Relaxed structures: Ba2AuN

Films of Ba2AuN with (11-20) faces were cut to different thicknesses. Each has the bulk's composition, and bare surfaces. Indices refer to the conventional cell of the ordered crystal (R3m). The in-plane lattice was held at the bulk's, and all atoms relaxed.

Ba2AuN (R3m), relaxed in r2SCAN+D4:
{"group": "R3m", "cell": {"a": 4.027, "c": 23.719}, "sites": [["Au", "3a", 0, 0, 0.5628], ["Ba", "3a", 0, 0, 0.7922], ["Ba", "3a", 0, 0, 0.9997], ["N", "3a", 0, 0, 0.3958]]}

Ba2AuN (R3m), relaxed in HSE06:
{"group": "R3m", "cell": {"a": 4.049, "c": 24.065}, "sites": [["Au", "3a", 0, 0, 0.5627], ["Ba", "3a", 0, 0, 0.0012], ["Ba", "3a", 0, 0, 0.7907], ["N", "3a", 0, 0, 0.3959]]}

The (11-20) surface of Ba2AuN (R3m), 4.0 Å film, relaxed in r2SCAN:
8
Lattice="8.2709 -0.0066 0 -1.9746 6.7251 0 0 0 14.9862" pbc="T T F"
Au 3.838 6.301 6.287
Ba 2.669 1.621 6.509
Ba 6.982 4.256 6.509
N 0.69 2.942 7.442
N -0.298 6.304 7.544
Ba 7.969 0.893 8.477
Ba 1.681 4.984 8.477
Au 4.825 2.938 8.699

The (11-20) surface of Ba2AuN (R3m), 4.0 Å film, relaxed in PBEsol:
8
Lattice="8.1448 0.0007 0 -1.9387 6.6028 0 0 0 14.9862" pbc="T T F"
Au 3.785 6.191 6.364
Ba 2.638 1.6 6.5
Ba 6.871 4.181 6.5
N 0.682 2.89 7.436
N -0.288 6.191 7.55
Ba 7.84 0.88 8.486
Ba 1.668 4.901 8.486
Au 4.755 2.889 8.622

The (11-20) surface of Ba2AuN (R3m), 4.0 Å film, relaxed in r2SCAN+D4:
8
Lattice="8.2407 -0.0036 0 -1.965 6.6926 0 0 0 14.9862" pbc="T T F"
Au 3.826 6.273 6.289
Ba 2.66 1.617 6.5
Ba 6.957 4.236 6.5
N 0.688 2.928 7.443
N -0.294 6.275 7.543
Ba 7.939 0.89 8.487
Ba 1.678 4.963 8.487
Au 4.809 2.926 8.697

The (11-20) surface of Ba2AuN (R3m), 4.0 Å film, relaxed in HSE06:
8
Lattice="8.3567 0.0172 0 -1.9758 6.7292 0 0 0 14.9862" pbc="T T F"
Au 3.896 6.321 6.226
Ba 2.664 1.634 6.516
Ba 7.104 4.279 6.516
N 0.705 2.948 7.451
N -0.283 6.313 7.535
Ba 8.092 0.915 8.47
Ba 1.676 4.999 8.47
Au 4.884 2.957 8.76

The (11-20) surface of Ba2AuN (R3m), 6.0 Å film, relaxed in r2SCAN:
12
Lattice="8.2709 -0.0066 0 -1.9746 6.7251 0 0 0 16.9725" pbc="T T F"
Ba 2.36 1.47 6.347
Ba -0.836 3.629 6.471
N -0.206 5.946 6.827
Au 5.422 1.022 6.921
N 0.784 2.628 8.486
Au 4.783 3.39 8.486
Ba 1.772 5.205 8.486
Ba 6.16 6.652 8.486
Au 5.422 1.022 10.052
N -0.206 5.946 10.145
Ba -0.836 3.629 10.502
Ba 2.36 1.47 10.625

The (11-20) surface of Ba2AuN (R3m), 6.0 Å film, relaxed in PBEsol:
12
Lattice="8.1448 0.0007 0 -1.9387 6.6028 0 0 0 16.9725" pbc="T T F"
Ba 2.333 1.471 6.381
Ba -0.829 3.54 6.496
N -0.201 5.832 6.859
Au 5.329 1.01 6.975
N 0.795 2.572 8.486
Au 4.722 3.357 8.486
Ba 1.758 5.116 8.486
Ba 6.064 6.53 8.486
Au 5.329 1.01 9.997
N -0.201 5.832 10.113
Ba -0.829 3.54 10.477
Ba 2.333 1.471 10.592

The (11-20) surface of Ba2AuN (R3m), 6.0 Å film, relaxed in r2SCAN+D4:
12
Lattice="8.2407 -0.0036 0 -1.965 6.6926 0 0 0 16.9725" pbc="T T F"
Ba 2.364 1.522 6.342
Au 5.485 0.888 6.503
Ba -0.868 3.671 6.472
N -0.228 5.988 6.85
Ba 8.056 0.028 8.486
N 0.739 2.686 8.486
Au 4.798 3.027 8.486
Ba 1.76 5.251 8.486
N -0.228 5.988 10.123
Au 5.485 0.888 10.469
Ba -0.868 3.671 10.5
Ba 2.364 1.522 10.631

The (11-20) surface of Ba2AuN (R3m), 7.9 Å film, relaxed in r2SCAN:
16
Lattice="8.2709 -0.0066 0 -1.9746 6.7251 0 0 0 18.9587" pbc="T T F"
Ba 2.352 1.391 6.194
Au 5.723 0.405 6.287
Ba -1.199 4.187 6.334
N 0.711 2.915 7.332
N -0.339 6.176 7.638
Au 4.864 2.51 8.1
Ba 1.903 4.977 8.261
Ba -0.226 0.969 8.705
Ba -1.213 4.331 10.254
Ba 2.89 1.614 10.698
Au 3.877 5.872 10.859
N 0.648 2.813 11.321
N -0.276 6.277 11.626
Ba -0.212 0.824 12.625
Au 4.735 3.768 12.672
Ba 1.365 4.754 12.765

The (11-20) surface of Ba2AuN (R3m), 7.9 Å film, relaxed in PBEsol:
16
Lattice="8.1448 0.0007 0 -1.9387 6.6028 0 0 0 18.9587" pbc="T T F"
Ba 2.321 1.358 6.244
Au 5.643 0.427 6.369
Ba -1.194 4.1 6.38
N 0.701 2.859 7.387
N -0.329 6.051 7.689
Au 4.781 2.48 8.125
Ba 1.905 4.893 8.295
Ba -0.229 0.951 8.761
Ba -1.198 4.252 10.198
Ba 2.874 1.591 10.663
Au 3.812 5.781 10.834
N 0.641 2.749 11.269
N -0.268 6.16 11.572
Ba -0.225 0.799 12.578
Au 4.673 3.729 12.59
Ba 1.352 4.659 12.715

The (11-20) surface of Ba2AuN (R3m), 7.9 Å film, relaxed in r2SCAN+D4:
16
Lattice="8.2407 -0.0036 0 -1.965 6.6926 0 0 0 18.9587" pbc="T T F"
Ba 2.341 1.387 6.198
Au 5.717 0.384 6.303
Ba -1.202 4.176 6.339
N 0.705 2.905 7.338
N -0.337 6.151 7.656
Au 4.847 2.495 8.103
Ba 1.902 4.953 8.273
Ba -0.227 0.971 8.722
Ba -1.21 4.318 10.237
Ba 2.885 1.606 10.685
Au 3.865 5.842 10.855
N 0.646 2.805 11.303
N -0.277 6.251 11.621
Ba -0.219 0.83 12.62
Au 4.734 3.73 12.656
Ba 1.359 4.733 12.76

The (11-20) surface of Ba2AuN (R3m), 7.9 Å film, relaxed in HSE06:
16
Lattice="8.3567 0.0172 0 -1.9758 6.7292 0 0 0 18.9587" pbc="T T F"
Au 5.776 0.389 6.161
Ba 2.364 1.438 6.175
Ba -1.16 4.189 6.318
N 0.729 2.931 7.341
N -0.324 6.206 7.56
Au 4.944 2.491 8.079
Ba 1.878 5.02 8.241
Ba -0.207 0.938 8.636
Ba -1.194 4.303 10.322
Ba 2.866 1.656 10.718
Au 3.956 5.855 10.879
N 0.664 2.841 11.399
N -0.259 6.296 11.617
Ba -0.172 0.825 12.64
Au 4.788 3.754 12.798
Ba 1.376 4.802 12.784
